Relaxed structures: YZnNiGe2

In YZnNiGe2, a fraction x of the Ni atoms was replaced by Pt. Every composition used one cell of 10 atoms with 2 of these sites, and the atoms and the lattice relaxed.

YZnNiGe2 (F222), relaxed in r2SCAN (our DFT code):
{"group": "F222", "cell": {"a": 5.674, "b": 5.677, "c": 10.402}, "sites": [["Ge", "8g", 0, 0, 0.3813], ["Ni", "4c", 0.25, 0.25, 0.25], ["Y", "4a", 0, 0, 0], ["Zn", "4d", 0.25, 0.25, 0.75]]}

YZnNiGe2 (F222), relaxed in PBEsol (our DFT code):
{"group": "F222", "cell": {"a": 5.623, "b": 5.626, "c": 10.368}, "sites": [["Ge", "8g", 0, 0, 0.3817], ["Ni", "4c", 0.25, 0.25, 0.25], ["Y", "4a", 0, 0, 0], ["Zn", "4d", 0.25, 0.25, 0.75]]}

YZnNiGe2 (started in F222), relaxed in BEEF-vdW (VASP):
{"group": "I-4m2", "cell": {"a": 4.045, "c": 10.583}, "sites": [["Ge", "4e", 0, 0, 0.3827], ["Ni", "2d", 0, 0.5, 0.75], ["Y", "2a", 0, 0, 0], ["Zn", "2c", 0, 0.5, 0.25]]}

YZnNiGe2 (F222), relaxed in r2SCAN+rVV10 (our DFT code):
{"group": "F222", "cell": {"a": 5.652, "b": 5.655, "c": 10.368}, "sites": [["Ge", "8g", 0, 0, 0.3814], ["Ni", "4c", 0.25, 0.25, 0.25], ["Y", "4a", 0, 0, 0], ["Zn", "4d", 0.25, 0.25, 0.75]]}

YZnNiGe2 (F222), relaxed in HSE03 (our DFT code):
{"group": "F222", "cell": {"a": 5.682, "b": 5.687, "c": 10.443}, "sites": [["Ge", "8g", 0, 0, 0.3822], ["Ni", "4c", 0.25, 0.25, 0.25], ["Y", "4a", 0, 0, 0], ["Zn", "4d", 0.25, 0.25, 0.75]]}

YZnNiGe2 (F222), relaxed in HSE06 (our DFT code):
{"group": "F222", "cell": {"a": 5.677, "b": 5.681, "c": 10.43}, "sites": [["Ge", "8g", 0, 0, 0.3823], ["Ni", "4c", 0.25, 0.25, 0.25], ["Y", "4a", 0, 0, 0], ["Zn", "4d", 0.25, 0.25, 0.75]]}

Y2Zn2NiPtGe4 (C222), relaxed in PBEsol (our DFT code):
{"group": "C222", "cell": {"a": 5.696, "b": 10.49, "c": 5.69}, "sites": [["Ge", "8l", 0.2389, 0.3661, 0.2615], ["Ni", "2c", 0, 0.5, 0.5], ["Pt", "2a", 0, 0, 0], ["Y", "4k", 0.25, 0.25, 0.7567], ["Zn", "2b", 0, 0.5, 0], ["Zn", "2d", 0, 0, 0.5]]}

Y2Zn2NiPtGe4 (C222), relaxed in BEEF-vdW (VASP):
{"group": "C222", "cell": {"a": 5.792, "b": 10.703, "c": 5.787}, "sites": [["Ge", "8l", 0.2388, 0.3652, 0.2615], ["Ni", "2c", 0, 0.5, 0.5], ["Pt", "2a", 0, 0, 0], ["Y", "4k", 0.25, 0.25, 0.7574], ["Zn", "2b", 0, 0.5, 0], ["Zn", "2d", 0, 0, 0.5]]}

Y2Zn2NiPtGe4 (C222), relaxed in r2SCAN+rVV10 (our DFT code):
{"group": "C222", "cell": {"a": 5.724, "b": 10.486, "c": 5.718}, "sites": [["Ge", "8l", 0.239, 0.3663, 0.2616], ["Ni", "2c", 0, 0.5, 0.5], ["Pt", "2a", 0, 0, 0], ["Y", "4k", 0.25, 0.25, 0.7569], ["Zn", "2b", 0, 0.5, 0], ["Zn", "2d", 0, 0, 0.5]]}

Y2Zn2NiPtGe4 (C222), relaxed in HSE03 (our DFT code):
{"group": "C222", "cell": {"a": 5.754, "b": 10.55, "c": 5.749}, "sites": [["Ge", "8l", 0.2393, 0.3658, 0.2611], ["Ni", "2c", 0, 0.5, 0.5], ["Pt", "2a", 0, 0, 0], ["Y", "4k", 0.25, 0.25, 0.7567], ["Zn", "2b", 0, 0.5, 0], ["Zn", "2d", 0, 0, 0.5]]}

Y2Zn2NiPtGe4 (C222), relaxed in HSE06 (our DFT code):
{"group": "C222", "cell": {"a": 5.749, "b": 10.537, "c": 5.743}, "sites": [["Ge", "8l", 0.2394, 0.3658, 0.2611], ["Ni", "2c", 0, 0.5, 0.5], ["Pt", "2a", 0, 0, 0], ["Y", "4k", 0.25, 0.25, 0.7566], ["Zn", "2b", 0, 0.5, 0], ["Zn", "2d", 0, 0, 0.5]]}

YZnPtGe2 (F222), relaxed in r2SCAN (our DFT code):
{"group": "F222", "cell": {"a": 5.806, "b": 5.807, "c": 10.663}, "sites": [["Ge", "8g", 0, 0, 0.3861], ["Pt", "4c", 0.25, 0.25, 0.25], ["Y", "4a", 0, 0, 0], ["Zn", "4d", 0.25, 0.25, 0.75]]}

YZnPtGe2 (F222), relaxed in PBEsol (our DFT code):
{"group": "F222", "cell": {"a": 5.754, "b": 5.756, "c": 10.646}, "sites": [["Ge", "8g", 0, 0, 0.3865], ["Pt", "4d", 0.25, 0.25, 0.75], ["Y", "4a", 0, 0, 0], ["Zn", "4c", 0.25, 0.25, 0.25]]}

YZnPtGe2 (F222), relaxed in BEEF-vdW (VASP):
{"group": "F222", "cell": {"a": 5.847, "b": 5.853, "c": 10.862}, "sites": [["Ge", "8g", 0, 0, 0.3873], ["Pt", "4d", 0.25, 0.25, 0.75], ["Y", "4a", 0, 0, 0], ["Zn", "4c", 0.25, 0.25, 0.25]]}

YZnPtGe2 (F222), relaxed in r2SCAN+rVV10 (our DFT code):
{"group": "F222", "cell": {"a": 5.779, "b": 5.781, "c": 10.639}, "sites": [["Ge", "8g", 0, 0, 0.3864], ["Pt", "4c", 0.25, 0.25, 0.25], ["Y", "4a", 0, 0, 0], ["Zn", "4d", 0.25, 0.25, 0.75]]}

YZnPtGe2 (F222), relaxed in HSE03 (our DFT code):
{"group": "F222", "cell": {"a": 5.811, "b": 5.814, "c": 10.685}, "sites": [["Ge", "8g", 0, 0, 0.3865], ["Pt", "4c", 0.25, 0.25, 0.25], ["Y", "4a", 0, 0, 0], ["Zn", "4d", 0.25, 0.25, 0.75]]}

YZnPtGe2 (F222), relaxed in HSE06 (our DFT code):
{"group": "F222", "cell": {"a": 5.805, "b": 5.809, "c": 10.672}, "sites": [["Ge", "8g", 0, 0, 0.3865], ["Pt", "4c", 0.25, 0.25, 0.25], ["Y", "4a", 0, 0, 0], ["Zn", "4d", 0.25, 0.25, 0.75]]}
